Relaxed structures: V2AlC

The outermost plane of Al on both faces of a (11-20) film of V2AlC was replaced by Si, In or Sn. The film has 20 atoms in its cell. They relaxed, at the in-plane lattice that an earlier step gave it.

A (11-20) film of V2AlC, about 7 Å thick (on the ordered crystal's own axes), relaxed in PBEsol:
20
Lattice="6.7403 -0.0003 0 -1.2268 4.8276 0 0 0 18.7506" pbc="T T F"
C 0.047 4.279 6.454
Al 4.51 0.254 6.623
V 2.049 1.165 6.638
V 6.015 2.546 6.676
V 0.011 0.004 7.908
C 0.672 1.885 7.864
V 1.321 3.777 7.907
Al 3.804 2.728 7.968
Al 4.448 0.323 9.375
V 1.894 1.356 9.375
V -0.577 2.428 9.375
C 0.056 4.3 9.375
V 0.011 0.004 10.843
Al 3.804 2.728 10.783
V 1.321 3.777 10.844
C 0.672 1.885 10.887
Al 4.51 0.254 12.127
V 2.049 1.165 12.113
V 6.015 2.546 12.075
C 0.047 4.279 12.297

A (11-20) film of V2AlC, about 7 Å thick (on the ordered crystal's own axes), with Si for the outermost Al, relaxed in PBEsol:
20
Lattice="6.7403 -0.0003 0 -1.2268 4.8276 0 0 0 18.8429" pbc="T T F"
C -0.013 4.25 6.505
V 2.139 1.083 6.731
V 5.997 2.473 6.746
Si 4.503 0.336 6.81
V 6.718 0.02 7.95
C 0.699 1.88 7.894
V 1.325 3.806 7.925
Al 3.814 2.758 8.041
Al 4.427 0.374 9.421
V 1.885 1.355 9.421
V -0.564 2.436 9.421
C 0.048 4.304 9.421
Al 3.814 2.758 10.801
V 6.718 0.02 10.893
C 0.699 1.88 10.949
V 1.325 3.806 10.918
Si 4.503 0.336 12.033
V 2.139 1.083 12.112
V 5.997 2.473 12.097
C -0.013 4.25 12.337

A (11-20) film of V2AlC, about 7 Å thick (on the ordered crystal's own axes), with In for the outermost Al, relaxed in PBEsol:
20
Lattice="6.7403 -0.0003 0 -1.2268 4.8276 0 0 0 18.8429" pbc="T T F"
In 4.508 0.222 6.364
C 0.085 4.294 6.535
V 1.928 1.252 6.616
V -0.641 2.55 6.639
C 0.649 1.888 7.945
V 0.012 0.008 7.96
Al 3.828 2.689 7.988
V 1.324 3.751 7.98
Al 4.451 0.299 9.421
V 1.905 1.355 9.421
V -0.593 2.421 9.421
C 0.049 4.298 9.421
V 0.012 0.008 10.883
C 0.649 1.888 10.898
Al 3.828 2.689 10.854
V 1.324 3.751 10.863
V 1.928 1.252 12.226
V -0.641 2.55 12.204
C 0.085 4.294 12.308
In 4.508 0.222 12.479

A (11-20) film of V2AlC, about 7 Å thick (on the ordered crystal's own axes), with Sn for the outermost Al, relaxed in PBEsol:
20
Lattice="6.7403 -0.0003 0 -1.2268 4.8276 0 0 0 18.8429" pbc="T T F"
Sn 4.534 0.201 6.367
C 0.024 4.289 6.492
V 2.016 1.176 6.677
V 6.048 2.543 6.677
C 0.662 1.899 7.923
V 1.313 3.791 7.943
V 0.008 0.019 7.963
Al 3.829 2.7 8.032
Al 4.44 0.333 9.421
V 1.893 1.37 9.421
V -0.574 2.435 9.421
C 0.055 4.309 9.421
Al 3.829 2.7 10.81
V 0.008 0.019 10.88
C 0.662 1.899 10.92
V 1.313 3.791 10.9
V 2.016 1.176 12.166
V 6.048 2.543 12.166
C 0.024 4.289 12.351
Sn 4.534 0.201 12.476
